Relaxed structures: Zr4PdAu

One point defect at a time was put into Zr4PdAu: Au-on-Zr antisite (14-fold site); Pd vacancy; Au-on-Pd antisite. The perfect cell has 24 atoms. Its lattice was held, and the atoms relaxed.

A neutral Au-on-Zr antisite (14-fold site) in Zr4PdAu (P4/mmm), 24-atom cell, relaxed in r2SCAN:
{"group": "I4mm", "cell": {"a": 6.634, "c": 22.448}, "sites": [["Au", "2a", 0, 0, 0.1589], ["Au", "8c", 0.2474, 0.2474, 0.7497], ["Pd", "2a", 0, 0, 0.5078], ["Pd", "2a", 0, 0, 0.9912], ["Pd", "4b", 0, 0.5, 0.0028], ["Zr", "2a", 0, 0, 0.3265], ["Zr", "2a", 0, 0, 0.6663], ["Zr", "2a", 0, 0, 0.8321], ["Zr", "4b", 0, 0.5, 0.1704], ["Zr", "4b", 0, 0.5, 0.3319], ["Zr", "8c", 0.2468, 0.2468, 0.0783], ["Zr", "8c", 0.2471, 0.2471, 0.4238]]}

A neutral Au-on-Zr antisite (14-fold site) in Zr4PdAu (P4/mmm), 24-atom cell, relaxed in PBEsol:
{"group": "I4mm", "cell": {"a": 6.585, "c": 22.093}, "sites": [["Au", "2a", 0, 0, 0.1611], ["Au", "8c", 0.2482, 0.2482, 0.7495], ["Pd", "2a", 0, 0, 0.5068], ["Pd", "2a", 0, 0, 0.9919], ["Pd", "4b", 0, 0.5, 0.0023], ["Zr", "2a", 0, 0, 0.3265], ["Zr", "2a", 0, 0, 0.666], ["Zr", "2a", 0, 0, 0.8317], ["Zr", "4b", 0, 0.5, 0.1703], ["Zr", "4b", 0, 0.5, 0.3318], ["Zr", "8c", 0.2458, 0.2458, 0.0784], ["Zr", "8c", 0.247, 0.247, 0.4239]]}

A neutral Pd vacancy in Zr4PdAu (P4/mmm), 24-atom cell, relaxed in r2SCAN:
{"group": "I4/mmm", "cell": {"a": 6.634, "c": 22.448}, "sites": [["Au", "8f", 0.25, 0.25, 0.25], ["Pd", "2b", 0, 0, 0.5], ["Pd", "4c", 0, 0.5, 0], ["Zr", "4e", 0, 0, 0.1686], ["Zr", "4e", 0, 0, 0.3342], ["Zr", "8g", 0, 0.5, 0.1671], ["Zr", "16m", 0.2461, 0.2461, 0.0747]]}

A neutral Pd vacancy in Zr4PdAu (P4/mmm), 24-atom cell, relaxed in PBEsol:
{"group": "I4/mmm", "cell": {"a": 6.585, "c": 22.093}, "sites": [["Au", "8f", 0.25, 0.25, 0.25], ["Pd", "2b", 0, 0, 0.5], ["Pd", "4c", 0, 0.5, 0], ["Zr", "4e", 0, 0, 0.1691], ["Zr", "4e", 0, 0, 0.3346], ["Zr", "8g", 0, 0.5, 0.1671], ["Zr", "16m", 0.2453, 0.2453, 0.0746]]}

A neutral Au-on-Pd antisite in Zr4PdAu (P4/mmm), 24-atom cell, relaxed in r2SCAN:
{"group": "I4/mmm", "cell": {"a": 6.634, "c": 22.448}, "sites": [["Au", "2a", 0, 0, 0], ["Au", "8f", 0.25, 0.25, 0.25], ["Pd", "2b", 0, 0, 0.5], ["Pd", "4c", 0, 0.5, 0], ["Zr", "4e", 0, 0, 0.1681], ["Zr", "4e", 0, 0, 0.3312], ["Zr", "8g", 0, 0.5, 0.1683], ["Zr", "16m", 0.248, 0.248, 0.4229]]}

A neutral Au-on-Pd antisite in Zr4PdAu (P4/mmm), 24-atom cell, relaxed in PBEsol:
{"group": "I4/mmm", "cell": {"a": 6.585, "c": 22.093}, "sites": [["Au", "2a", 0, 0, 0], ["Au", "8f", 0.25, 0.25, 0.25], ["Pd", "2b", 0, 0, 0.5], ["Pd", "4c", 0, 0.5, 0], ["Zr", "4e", 0, 0, 0.168], ["Zr", "4e", 0, 0, 0.331], ["Zr", "8g", 0, 0.5, 0.1684], ["Zr", "16m", 0.2478, 0.2478, 0.423]]}
